Relaxed structures: Na3LaCl6

Films of Na3LaCl6 were cut with (10-10) or (11-20) faces. Each has the bulk's composition, and bare surfaces. Indices refer to the conventional cell of the ordered crystal (R-3). The in-plane lattice was held at the bulk's, and all atoms relaxed.

Na3LaCl6 (R-3), relaxed in PBEsol:
{"group": "R-3", "cell": {"a": 7.024, "c": 19.713}, "sites": [["Cl", "18f", 0.0182, 0.7059, 0.5898], ["La", "3b", 0, 0, 0.5], ["Na", "3a", 0, 0, 0], ["Na", "6c", 0, 0, 0.3084]]}

Na3LaCl6 (R-3), relaxed in r2SCAN+rVV10:
{"group": "R-3", "cell": {"a": 6.92, "c": 19.933}, "sites": [["Cl", "18f", 0.0145, 0.3644, 0.256], ["La", "3b", 0, 0, 0.5], ["Na", "3a", 0, 0, 0], ["Na", "6c", 0, 0, 0.3118]]}

The (10-10) surface of Na3LaCl6 (R-3), 8.1 Å film, relaxed in r2SCAN:
40
Lattice="7.0052 0 0 0 19.9805 0 0 0 19.5604" pbc="T T F"
Cl 3.033 2.201 6.336
Cl 6.393 18.479 6.379
Cl 5.468 10.786 6.851
Cl 2.328 6.422 7.047
Na 4.152 8.433 7.153
Cl 5.633 5.634 7.276
Na 0.957 0.705 7.372
Na 4.448 0.021 7.53
Na 3.663 12.596 7.459
Cl 1.506 14.259 7.709
La 3.54 4.176 8.26
Cl 2.356 18.432 8.275
La 0.154 16.661 8.387
Cl 5.849 2.144 8.611
Cl 2.246 10.435 8.611
Na 6.992 12.059 8.606
Na 0.363 7.223 8.687
Cl 5.114 14.728 8.657
Cl 2.282 1.776 9.64
Cl 4.89 8.125 9.757
Cl 5.618 18.516 9.804
Cl 1.221 4.884 9.92
Cl 4.659 4.516 10.949
Cl 5.394 11.913 10.903
Cl 1.257 16.206 10.949
Na 3.14 19.418 10.874
Na 3.516 14.582 10.954
La 3.349 9.98 11.174
La 6.968 2.484 11.301
Cl 1.146 8.208 11.285
Cl 1.996 12.382 11.852
Na 6.059 6.639 12.03
Na 6.845 14.044 12.102
Na 2.546 5.955 12.188
Cl 4.875 1.026 12.284
Na 6.356 18.208 12.407
Cl 1.174 0.238 12.514
Cl 5.04 15.855 12.71
Cl 0.47 4.459 13.224
Cl 4.114 8.161 13.181

The (10-10) surface of Na3LaCl6 (R-3), 8.1 Å film, relaxed in PBEsol:
40
Lattice="7.0239 0 0 0 19.7163 0 0 0 19.5604" pbc="T T F"
Cl 3.065 2.17 6.37
Cl 6.432 18.219 6.382
Cl 5.433 10.629 6.823
Cl 2.329 6.289 7.069
Na 4.177 8.271 7.192
Cl 5.616 5.593 7.349
Na 0.948 0.707 7.359
Na 3.644 12.436 7.437
Na 4.456 19.697 7.519
Cl 1.478 14.071 7.634
La 3.551 4.103 8.299
Cl 2.327 18.183 8.28
La 0.153 16.418 8.373
Cl 5.842 2.122 8.624
Na 6.958 11.893 8.574
Cl 5.146 14.508 8.643
Na 0.389 7.15 8.706
Cl 2.248 10.315 8.664
Cl 2.257 1.76 9.629
Cl 4.952 8.088 9.797
Cl 5.584 18.2 9.763
Cl 1.255 4.812 9.931
Cl 4.694 4.45 10.936
Cl 5.39 11.781 10.917
Cl 1.264 15.974 10.896
Na 3.123 19.138 10.854
Na 3.578 14.395 10.987
La 3.359 9.87 11.188
La 6.985 2.469 11.261
Cl 1.185 8.105 11.281
Cl 2.034 12.217 11.926
Na 6.08 6.591 12.041
Na 6.892 13.853 12.124
Cl 4.92 0.979 12.212
Na 2.564 5.865 12.201
Na 6.359 18.018 12.369
Cl 1.183 0.283 12.491
Cl 5.103 15.659 12.738
Cl 0.447 4.402 13.19
Cl 4.104 8.069 13.179

The (10-10) surface of Na3LaCl6 (R-3), 8.1 Å film, relaxed in r2SCAN+rVV10:
40
Lattice="6.9196 0 0 0 19.9344 0 0 0 19.5604" pbc="T T F"
Cl 3.003 2.215 6.349
Cl 6.484 18.435 6.325
Cl 2.209 6.345 6.998
Na 4.105 8.248 7.196
Cl 5.54 5.709 7.281
Cl 5.658 10.485 7.259
Na 4.532 0.119 7.454
Na 1.028 0.674 7.458
Na 3.887 12.338 7.884
Cl 1.874 14.266 8.119
Cl 2.594 18.342 8.242
La 3.479 4.192 8.281
La 0.327 16.714 8.398
Cl 5.846 2.258 8.548
Cl 2.239 10.173 8.519
Na 0.32 7.35 8.657
Cl 5.391 14.646 8.771
Na 0.229 11.999 8.898
Cl 2.31 1.746 9.66
Cl 5.874 18.772 9.677
Cl 1.15 4.899 9.901
Cl 4.505 7.807 9.883
Na 3.231 14.581 10.662
Cl 4.989 11.933 10.79
Na 3.14 19.229 10.903
Cl 4.533 4.386 11.013
Cl 1.221 16.406 11.042
La 3.133 9.865 11.162
La 6.9 2.453 11.28
Cl 0.866 8.237 11.318
Cl 1.586 12.313 11.441
Na 6.492 14.241 11.676
Na 2.432 5.971 12.103
Na 5.847 6.526 12.107
Cl 4.84 0.935 12.279
Cl 4.722 16.094 12.301
Na 6.274 18.331 12.365
Cl 1.251 0.3 12.562
Cl 0.456 4.43 13.211
Cl 3.895 8.144 13.236

The (11-20) surface of Na3LaCl6 (R-3), 10.5 Å film, relaxed in r2SCAN:
30
Lattice="10.4776 -0.08 0 -1.0522 7.7206 0 0 0 22.7883" pbc="T T F"
Cl 8.891 1.426 6.642
Cl 4.28 6.466 6.882
Cl 1.9 2.844 6.959
Na 3.051 0.075 7.322
Na 6.789 6.876 7.638
Na 4.264 4.008 7.878
La 9.953 3.393 8.123
Cl -0.127 6.215 8.104
Cl 7.225 4.198 8.536
Cl 4.148 1.523 9.365
Cl 3.73 5.129 10.343
Cl 6.801 7.521 10.339
Cl 0.336 2.515 10.536
Na 6.559 4.755 11.169
Na 0 0 11.394
La 5.239 -0.04 11.394
Na 2.866 2.886 11.62
Cl 9.089 5.126 12.252
Cl 2.624 0.12 12.449
Cl 5.695 2.511 12.445
Cl 5.278 6.117 13.423
Cl 2.2 3.443 14.253
Cl 9.552 1.426 14.684
La -0.527 4.247 14.665
Na 5.162 3.632 14.911
Na 2.636 0.764 15.15
Na 6.375 7.566 15.466
Cl 7.526 4.796 15.829
Cl 5.146 1.174 15.907
Cl 0.535 6.215 16.146

The (11-20) surface of Na3LaCl6 (R-3), 10.5 Å film, relaxed in PBEsol:
30
Lattice="10.439 0.002 0 -0.9884 7.659 0 0 0 22.7883" pbc="T T F"
Cl 8.883 1.464 6.622
Cl 4.337 6.427 6.87
Cl 1.925 2.771 6.972
Na 3.044 0.053 7.337
Na 6.827 6.871 7.649
Na 4.279 3.991 7.869
Cl -0.102 6.102 7.953
La 9.946 3.407 8.081
Cl 7.27 4.202 8.547
Cl 4.16 1.535 9.369
Cl 3.794 5.14 10.339
Cl 6.827 7.498 10.368
Cl 0.324 2.5 10.5
Na 6.602 4.74 11.18
Na 0 0 11.394
La 5.22 0.001 11.394
Na 2.849 2.921 11.608
Cl 9.126 5.161 12.288
Cl 2.623 0.163 12.42
Cl 5.657 2.521 12.449
Cl 5.291 6.126 13.419
Cl 2.181 3.459 14.241
La -0.496 4.254 14.707
Cl 9.553 1.559 14.835
Na 5.172 3.67 14.919
Na 2.624 0.79 15.14
Na 6.407 7.608 15.452
Cl 7.525 4.891 15.816
Cl 5.114 1.234 15.919
Cl 0.567 6.197 16.167
